Relaxed structures: Hf4Zr3C3N4

In Hf4Zr3C3N4, one C atom in 9 (site 2 of 3) was replaced by B or P. All runs used one cell of 42 atoms, in which the atoms and the lattice relaxed.

Hf4Zr3C3N4 (Cm), relaxed in r2SCAN:
{"group": "Cm", "cell": {"a": 5.641, "b": 3.257, "c": 18.699, "beta": 95.8}, "sites": [["C", "2a", 0.3563, 0, 0.069], ["C", "2a", 0.4288, 0.5, 0.7862], ["C", "2a", 0.4995, 0, 0.4985], ["Hf", "2a", 0.0002, 0, 0.0013], ["Hf", "2a", 0.0718, 0.5, 0.7157], ["Hf", "2a", 0.1429, 0, 0.4291], ["Hf", "2a", 0.2855, 0, 0.856], ["N", "2a", 0.0722, 0, 0.2167], ["N", "2a", 0.1426, 0.5, 0.9279], ["N", "2a", 0.215, 0, 0.6451], ["N", "2a", 0.2857, 0.5, 0.3568], ["Zr", "2a", 0.2142, 0.5, 0.1425], ["Zr", "2a", 0.3568, 0.5, 0.57], ["Zr", "2a", 0.4285, 0, 0.2853]]}

Hf4Zr3C3N4 (Cm), relaxed in PBEsol:
{"group": "Cm", "cell": {"a": 5.604, "b": 3.236, "c": 18.563, "beta": 95.83}, "sites": [["C", "2a", 0.0005, 0.5, 0.5014], ["C", "2a", 0.0713, 0, 0.2139], ["C", "2a", 0.1435, 0.5, 0.9306], ["Hf", "2a", 0.2143, 0.5, 0.1438], ["Hf", "2a", 0.3573, 0.5, 0.5713], ["Hf", "2a", 0.4284, 0, 0.2846], ["Hf", "2a", 0.4999, 0.5, 0.999], ["N", "2a", 0.2143, 0, 0.6432], ["N", "2a", 0.2851, 0.5, 0.3553], ["N", "2a", 0.3574, 0, 0.0719], ["N", "2a", 0.4279, 0.5, 0.7837], ["Zr", "2a", 0.0715, 0.5, 0.7146], ["Zr", "2a", 0.1431, 0, 0.4297], ["Zr", "2a", 0.2856, 0, 0.8572]]}

Hf4Zr3C3N4 (Cm), relaxed in HSE06:
{"group": "Cm", "cell": {"a": 5.629, "b": 3.25, "c": 18.648, "beta": 95.8}, "sites": [["C", "2a", 0.0005, 0.5, 0.5014], ["C", "2a", 0.0713, 0, 0.2139], ["C", "2a", 0.1434, 0.5, 0.9302], ["Hf", "2a", 0.2145, 0.5, 0.1439], ["Hf", "2a", 0.3571, 0.5, 0.5712], ["Hf", "2a", 0.4283, 0, 0.2846], ["Hf", "2a", 0.4996, 0.5, 0.9982], ["N", "2a", 0.2145, 0, 0.6438], ["N", "2a", 0.2852, 0.5, 0.3557], ["N", "2a", 0.3573, 0, 0.0717], ["N", "2a", 0.4278, 0.5, 0.7831], ["Zr", "2a", 0.0716, 0.5, 0.7149], ["Zr", "2a", 0.1433, 0, 0.4303], ["Zr", "2a", 0.2856, 0, 0.857]]}

B substituting for C (site 2 of 3) in Hf4Zr3C3N4 (Cm), 1 in 9, relaxed in r2SCAN:
42
Lattice="-4.8939 -2.8266 0.0003 -4.8929 2.8249 0.0006 1.6328 -0.9427 -18.6493" pbc="T T T"
N -3.261 -1.886 -17.309
N -4.891 0.941 -17.308
N -1.63 0.941 -17.309
Hf -6.524 -0.001 -15.969
Hf -3.262 -0.001 -15.969
Hf 0.001 0 -15.969
C -4.893 -0.944 -14.673
C -1.63 -0.942 -14.674
C -3.26 1.882 -14.673
Hf -3.262 -1.885 -13.361
Hf -4.893 0.941 -13.36
Hf -1.63 0.941 -13.358
N -6.523 -0.004 -12.054
N -3.259 0 -12.054
N 0 0 -12.054
Zr -1.63 -0.957 -10.646
Zr -4.88 -0.936 -10.646
Zr -3.273 1.89 -10.646
C -3.262 -1.885 -9.293
C -4.892 0.941 -9.293
B -1.63 0.941 -9.306
Hf -6.522 0.016 -7.992
Hf -3.276 -0.011 -7.993
Hf 0.018 -0.01 -7.993
N -4.892 -0.942 -6.624
N -1.631 -0.944 -6.624
N -3.263 1.884 -6.623
Zr -3.263 -1.884 -5.306
Zr -4.894 0.941 -5.306
Zr -1.631 0.942 -5.307
N -6.524 -0.002 -4.035
N -3.261 -0.001 -4.035
N 0 0 -4.036
Zr -4.893 -0.943 -2.643
Zr -1.631 -0.943 -2.644
Zr -3.262 1.883 -2.644
C -3.263 -1.884 -1.283
C -4.893 0.941 -1.282
C -1.63 0.941 -1.282
Hf -6.523 -0.001 -0.022
Hf -3.261 -0.002 -0.023
Hf 0.001 -0.001 -0.023

B substituting for C (site 2 of 3) in Hf4Zr3C3N4 (Cm), 1 in 9, relaxed in PBEsol:
42
Lattice="-4.8615 -2.807 0 -4.8613 2.8067 0 1.6203 -0.9355 -18.5114" pbc="T T T"
N -3.241 -1.872 -17.183
N -4.861 0.936 -17.184
N -1.621 0.936 -17.184
Hf -6.483 0.001 -15.857
Hf -3.242 0 -15.857
Hf -0.001 0.001 -15.857
C -4.863 -0.937 -14.564
C -1.621 -0.934 -14.564
C -3.24 1.871 -14.564
Hf -3.242 -1.871 -13.258
Hf -4.862 0.936 -13.258
Hf -1.621 0.936 -13.254
N -6.482 -0.003 -11.957
N -3.239 0.002 -11.957
N -0.002 0.001 -11.957
Zr -1.62 -0.956 -10.575
Zr -4.843 -0.926 -10.575
Zr -3.258 1.881 -10.575
C -3.241 -1.871 -9.228
C -4.861 0.935 -9.228
B -1.62 0.935 -9.239
Hf -6.481 0.023 -7.923
Hf -3.261 -0.012 -7.923
Hf 0.021 -0.012 -7.923
N -4.861 -0.936 -6.581
N -1.62 -0.936 -6.581
N -3.242 1.872 -6.58
Zr -3.242 -1.871 -5.268
Zr -4.862 0.936 -5.268
Zr -1.621 0.936 -5.271
N -6.482 -0.001 -3.997
N -3.24 0 -3.997
N 0 0 -3.998
Zr -4.861 -0.936 -2.632
Zr -1.62 -0.936 -2.632
Zr -3.241 1.871 -2.632
C -3.241 -1.871 -1.281
C -4.861 0.936 -1.281
C -1.62 0.935 -1.28
Hf -6.481 0 -0.018
Hf -3.24 -0.001 -0.018
Hf 0.001 0 -0.018

B substituting for C (site 2 of 3) in Hf4Zr3C3N4 (Cm), 1 in 9, relaxed in HSE06:
42
Lattice="-4.8832 -2.821 0.0004 -4.8817 2.8185 0.0009 1.6298 -0.941 -18.5997" pbc="T T T"
N -3.253 -1.883 -17.269
N -4.879 0.938 -17.268
N -1.625 0.938 -17.269
Hf -6.508 -0.002 -15.928
Hf -3.254 -0.002 -15.928
Hf 0.001 -0.001 -15.929
C -4.882 -0.943 -14.631
C -1.626 -0.94 -14.632
C -3.252 1.877 -14.631
Hf -3.254 -1.881 -13.319
Hf -4.881 0.938 -13.318
Hf -1.626 0.938 -13.317
N -6.508 -0.005 -12.008
N -3.252 -0.001 -12.008
N 0 0 -12.009
Zr -1.627 -0.956 -10.613
Zr -4.869 -0.935 -10.613
Zr -3.266 1.886 -10.613
C -3.254 -1.881 -9.272
C -4.881 0.938 -9.271
B -1.626 0.939 -9.282
Hf -6.508 0.016 -7.966
Hf -3.269 -0.012 -7.966
Hf 0.019 -0.011 -7.966
N -4.88 -0.941 -6.595
N -1.627 -0.943 -6.595
N -3.256 1.88 -6.594
Zr -3.255 -1.881 -5.288
Zr -4.882 0.938 -5.288
Zr -1.627 0.94 -5.289
N -6.509 -0.002 -4.027
N -3.255 -0.002 -4.027
N 0.001 0 -4.028
Zr -4.882 -0.941 -2.645
Zr -1.628 -0.941 -2.645
Zr -3.255 1.879 -2.645
C -3.255 -1.881 -1.295
C -4.882 0.939 -1.294
C -1.627 0.939 -1.294
Hf -6.509 -0.002 -0.031
Hf -3.254 -0.002 -0.031
Hf 0.001 -0.001 -0.031

P substituting for C (site 2 of 3) in Hf4Zr3C3N4 (Cm), 1 in 9, relaxed in r2SCAN:
42
Lattice="-4.9202 -2.8394 -0.0002 -4.9214 2.8413 -0.0003 1.6396 -0.9466 -18.7165" pbc="T T T"
N -3.28 -1.892 -17.382
N -4.922 0.947 -17.382
N -1.642 0.948 -17.377
Hf -6.561 -0.002 -16.048
Hf -3.278 0.003 -16.048
Hf -0.005 0.003 -16.049
C -4.919 -0.944 -14.758
C -1.641 -0.949 -14.758
C -3.284 1.896 -14.758
Hf -3.28 -1.893 -13.464
Hf -4.921 0.948 -13.464
Hf -1.64 0.947 -13.412
N -6.561 -0.007 -12.143
N -3.274 0.005 -12.143
N -0.008 0.005 -12.143
Zr -1.64 -1.086 -10.762
Zr -4.8 -0.876 -10.762
Zr -3.403 1.965 -10.762
C -3.281 -1.893 -9.32
C -4.921 0.948 -9.32
P -1.641 0.947 -9.337
Hf -3.404 -0.07 -7.943
Hf 0.123 -0.071 -7.942
Hf -6.562 0.144 -7.943
N -4.931 -0.951 -6.612
N -1.641 -0.935 -6.612
N -3.27 1.888 -6.612
Zr -3.28 -1.894 -5.262
Zr -4.92 0.948 -5.262
Zr -1.641 0.948 -5.331
N -6.561 -0.005 -4.014
N -3.275 0.004 -4.014
N -0.006 0.003 -4.014
Zr -4.925 -0.948 -2.641
Zr -1.641 -0.942 -2.641
Zr -3.277 1.892 -2.639
C -3.28 -1.893 -1.28
C -4.921 0.948 -1.28
C -1.641 0.947 -1.276
Hf -6.56 0.001 -0.023
Hf -3.28 0 -0.023
Hf -0.002 0.001 -0.023

P substituting for C (site 2 of 3) in Hf4Zr3C3N4 (Cm), 1 in 9, relaxed in PBEsol:
42
Lattice="-4.8876 -2.8209 0.0002 -4.8885 2.8224 0.0003 1.6305 -0.9414 -18.5752" pbc="T T T"
N -3.257 -1.88 -17.253
N -4.888 0.94 -17.253
N -1.629 0.94 -17.248
Hf -6.516 -0.003 -15.932
Hf -3.255 0.001 -15.932
Hf -0.002 0.001 -15.932
C -4.885 -0.939 -14.645
C -1.629 -0.944 -14.645
C -3.26 1.882 -14.645
Hf -3.257 -1.882 -13.356
Hf -4.887 0.941 -13.356
Hf -1.628 0.94 -13.31
N -6.516 -0.011 -12.042
N -3.248 0.006 -12.042
N -0.01 0.006 -12.043
Zr -1.629 -1.071 -10.688
Zr -4.774 -0.874 -10.687
Zr -3.373 1.947 -10.687
C -3.258 -1.881 -9.255
C -4.888 0.941 -9.255
P -1.629 0.941 -9.267
Hf -3.375 -0.067 -7.872
Hf 0.117 -0.067 -7.871
Hf -6.517 0.135 -7.872
N -4.901 -0.947 -6.564
N -1.63 -0.925 -6.564
N -3.245 1.873 -6.564
Zr -1.63 0.941 -5.285
Zr -3.258 -1.882 -5.228
Zr -4.887 0.941 -5.227
N -6.517 -0.004 -3.976
N -3.255 0.003 -3.976
N -0.004 0.002 -3.977
Zr -4.891 -0.941 -2.626
Zr -1.63 -0.937 -2.626
Zr -3.256 1.88 -2.624
C -3.258 -1.881 -1.278
C -4.888 0.941 -1.278
C -1.63 0.941 -1.275
Hf -6.517 0.001 -0.017
Hf -3.258 0 -0.018
Hf -0.001 0.001 -0.018

P substituting for C (site 2 of 3) in Hf4Zr3C3N4 (Cm), 1 in 9, relaxed in HSE06:
42
Lattice="-4.9091 -2.8326 -0.0003 -4.9106 2.8351 -0.0007 1.635 -0.9439 -18.6636" pbc="T T T"
N -3.274 -1.887 -17.339
N -4.912 0.946 -17.339
N -1.639 0.947 -17.334
Hf -6.548 -0.001 -16.004
Hf -3.271 0.003 -16.004
Hf -0.005 0.003 -16.005
C -4.909 -0.941 -14.713
C -1.638 -0.946 -14.713
C -3.277 1.892 -14.713
Hf -3.274 -1.888 -13.42
Hf -4.911 0.947 -13.42
Hf -1.638 0.945 -13.365
N -6.547 -0.004 -12.094
N -3.269 0.005 -12.093
N -0.007 0.004 -12.093
Zr -1.637 -1.086 -10.725
Zr -4.787 -0.872 -10.726
Zr -3.399 1.962 -10.726
C -3.274 -1.888 -9.299
C -4.911 0.946 -9.299
P -1.638 0.946 -9.312
Hf -3.397 -0.069 -7.915
Hf 0.122 -0.071 -7.914
Hf -6.548 0.144 -7.916
N -4.922 -0.949 -6.583
N -1.638 -0.931 -6.582
N -3.262 1.883 -6.584
Zr -1.638 0.946 -5.315
Zr -3.273 -1.889 -5.245
Zr -4.909 0.946 -5.245
N -6.547 -0.006 -4.007
N -3.267 0.005 -4.007
N -0.007 0.004 -4.007
Zr -4.914 -0.945 -2.644
Zr -1.637 -0.94 -2.644
Zr -3.27 1.888 -2.642
C -3.273 -1.888 -1.293
C -4.91 0.946 -1.293
C -1.638 0.945 -1.288
Hf -6.546 0.001 -0.033
Hf -3.272 0 -0.033
Hf -0.002 0.001 -0.032
